Relaxed structures: Nb2O5

The amount of Cl in Nb2O5 was varied, by putting it in place of one O atom (next to 3 Nb) in cells of 28 and 14 atoms. In each cell the atoms and the lattice relaxed.

Cl substituting for O (next to 3 Nb) in Nb2O5 (Pmmn), 5% Cl, relaxed in PBEsol (Quantum ESPRESSO):
28
Lattice="-3.9121 0.0137 -3.9052 3.9121 0.0137 -3.9052 0 -12.9589 0.0436" pbc="T T T"
Nb -0.026 -1.897 -7.561
Nb -0.158 -11.08 -7.519
O 0.414 -10.992 -5.832
O 0.038 -1.913 -5.752
Cl -1.956 -11.102 -4.681
Nb 1.956 -8.319 -4.054
Nb 1.956 -4.518 -4.081
Nb -1.956 -4.445 -4.074
Nb -1.956 -8.214 -4.04
O 1.956 -6.447 -3.976
O -3.869 -8.872 -3.905
O -0.043 -8.872 -3.905
O 0.003 -4.065 -3.901
O -1.956 -2.316 -3.878
O -1.956 -6.388 -3.828
O 1.956 -2.432 -3.781
O 0.252 -0.01 -3.816
O 3.66 -0.01 -3.816
Nb 0.026 -1.91 -3.656
Nb 0.158 -11.093 -3.614
O 1.956 -10.407 -3.559
O -1.956 -8.489 -1.97
O 1.956 -8.258 -1.96
O 1.956 -4.569 -1.969
O -1.956 -4.464 -1.979
O -0.414 -11.006 -1.926
O -0.038 -1.926 -1.847
O -0.003 -4.079 0.004

Cl substituting for O (next to 3 Nb) in Nb2O5 (Pmmn), 10% Cl, relaxed in PBEsol (Quantum ESPRESSO):
14
Lattice="-3.8777 0 0 0 0.1468 -3.8916 0 -13.0125 0.4711" pbc="T T T"
O 0 -3.892 -3.605
O -1.939 -2.2 -3.496
Nb 0 -1.652 -3.308
O 0 -12.826 -2.916
O 0 -10.517 -1.787
O -1.939 -8.391 -1.797
O -1.939 -4.444 -1.708
O 0 -1.837 -1.495
Cl -1.939 -12.068 -0.573
Nb -1.939 -8.223 0.025
Nb -1.939 -4.419 0.089
O 0 -8.815 0.172
O -1.939 -6.396 0.216
Nb 0 -11.034 0.366
